Orthorhombic Rh2GeSi from first principles

The starting structure is that of NiGe (Pnma), with half of the Ge replaced by Si and Ni replaced by Rh in one ordered arrangement.

Method
Structure relaxed by PBE in the program GPAW. Relaxed separately: the machine-learned potential PET-OMat-S.

Computing times, on virtual CPUs of a shared server
Method | k-points | One run
PBE (GPAW) | 11×7×6 | 1.9 min on 4 CPUs
PET-OMat-S | n/a | under 1 s on 1 CPU
One run is the wall time to compute the 8-atom cell from scratch, at fixed geometry with those k-points, plus any analysis of its bands, orbitals and charges, which differs between methods.

The density of states is a broadened average over interpolated bands, and can be 20% or more from the value at the Fermi level itself.

Structure
The crystal is orthorhombic (Pmn21). Its primitive cell in extended XYZ format, in Å:
8
Lattice="3.1999 0 0 0 5.6843 0 0 0 6.4875" pbc="T T T"
Si 1.6 0.34 6.093
Si 0 5.345 2.85
Ge 0 2.488 0.377
Ge 1.6 3.196 3.621
Rh 1.6 1.363 1.94
Rh 0 1.397 4.564
Rh 1.6 4.288 1.321
Rh 0 4.321 5.184

Properties
Property | PBE | PET-OMat-S
Formation energy (eV/atom) | −0.650 | −0.658
Volume per atom (Å³) | 14.75 | 14.76
Bulk modulus (GPa) | n/a | 172
Density of states at E_F (states/eV per atom) | 0.40 | n/a
Highest phonon at Γ (cm⁻¹) | 359 | 357

It has no band gap in PBE, and the states at the Fermi level are mainly Rh d.

Stability
At 0 K, PBE finds no imaginary vibration at the zone centre.